Crystal record: Mg4CdTe5 (R3m)

This crystal was built from Mg4CdSe5 (R3m; itself made from CdZn4Se5 by substitution) by replacing Se by Te.

We optimised the atoms and lattice with plane-wave PBE in VASP, keeping the symmetry. We then ran the hybrid HSE06 (VASP) on the result. For comparison we relaxed it with the machine-learned potential MACE-MPA-0 and r2SCAN (VASP).

Computing times, on virtual CPUs of a shared server
Method | k-points | One run
PBE (VASP) | 7×7×7 | 4.7 min on 1 CPU
r2SCAN (VASP) | 7×7×7 | 7.2 min on 12 CPUs
HSE06 (VASP) | 4×4×4 | 4.5 min on 16 CPUs
MACE-MPA-0 | n/a | under 1 s on 1 CPU
One run is the wall time to compute the 10-atom cell from scratch, at fixed geometry with those k-points, plus any analysis of its bands, orbitals and charges, which differs between methods.

Spin-orbit coupling is left out of the properties listed below, though the crystal holds Te.

The crystal is trigonal (R3m). Its primitive cell in fractional coordinates:
a, b, c = 4.62, 4.62, 19.018 Å; α, β, γ = 90°, 96.98°, 120°
Mg 0.1991 0.5996 0.7987
Mg 0.3998 0.1999 0.5997
Mg 0.6005 0.8003 0.4008
Mg 0.8015 0.4008 0.2023
Te 0.898 0.949 0.847
Te 0.0992 0.5496 0.6488
Te 0.3 0.15 0.45
Te 0.5007 0.7504 0.2511
Te 0.7018 0.3509 0.0527
Cd 0.9994 0.9997 0.999

Mg has 4 Te at 2.82 Å; Cd has 4 Te at 2.85 to 2.86 Å.

Property | PBE | HSE06 | MACE-MPA-0 | r2SCAN
Band gap (eV) | 1.61 | 2.38 | n/a | 2.23
Formation energy (eV/atom) | −0.792 | n/a | −0.818 | −0.958
Volume per atom (Å³) | 34.81 | n/a | 34.79 | 34.03
Bulk modulus (GPa) | n/a | n/a | 34 | n/a
Harmonic-mean electron mass (m_e) | 0.150 | n/a | n/a | 0.182
Harmonic-mean hole mass (m_e) | 0.38 | n/a | n/a | 0.43

In PBE the gap is direct; the valence edge is mainly Te p; the conduction edge is mainly Te s and Cd s. Local-orbital rev-vdW-DF2 in the program CP2K has no result, as it failed a test of convergence.

At 0 K, MACE-MPA-0 finds no imaginary vibration in a supercell of 40 atoms.